Relaxed structures: Sb

In pure Sb, every Sb atom was replaced by As, Sn or Bi. Each began in the structure of Sb, and the atoms and the lattice relaxed within its symmetry.

Sb (Pm-3m), unstable to distortion according to a learned potential, relaxed in optB88-vdW (CP2K):
{"group": "Pm-3m", "cell": {"a": 3.165}, "sites": [["Sb", "1a", 0, 0, 0]]}

As (Pm-3m), unstable to distortion according to a learned potential, relaxed in PBE+D3(BJ) (Quantum ESPRESSO):
{"group": "Pm-3m", "cell": {"a": 2.698}, "sites": [["As", "1a", 0, 0, 0]]}

As (Pm-3m), unstable to distortion according to a learned potential, relaxed in optB88-vdW (CP2K):
{"group": "Pm-3m", "cell": {"a": 2.775}, "sites": [["As", "1a", 0, 0, 0]]}

Sn (Pm-3m), unstable to distortion according to a learned potential, relaxed in PBE+D3(BJ) (Quantum ESPRESSO):
{"group": "Pm-3m", "cell": {"a": 3.043}, "sites": [["Sn", "1a", 0, 0, 0]]}

Sn (Pm-3m), unstable to distortion according to a learned potential, relaxed in r2SCAN+rVV10 (VASP):
{"group": "Pm-3m", "cell": {"a": 3.043}, "sites": [["Sn", "1a", 0, 0, 0]]}

Bi (Pm-3m), unstable to distortion according to a learned potential, relaxed in PBE+D3(BJ) (Quantum ESPRESSO):
{"group": "Pm-3m", "cell": {"a": 3.226}, "sites": [["Bi", "1a", 0, 0, 0]]}

Bi (Pm-3m), unstable to distortion according to a learned potential, relaxed in optB88-vdW (CP2K):
{"group": "Pm-3m", "cell": {"a": 3.322}, "sites": [["Bi", "1a", 0, 0, 0]]}
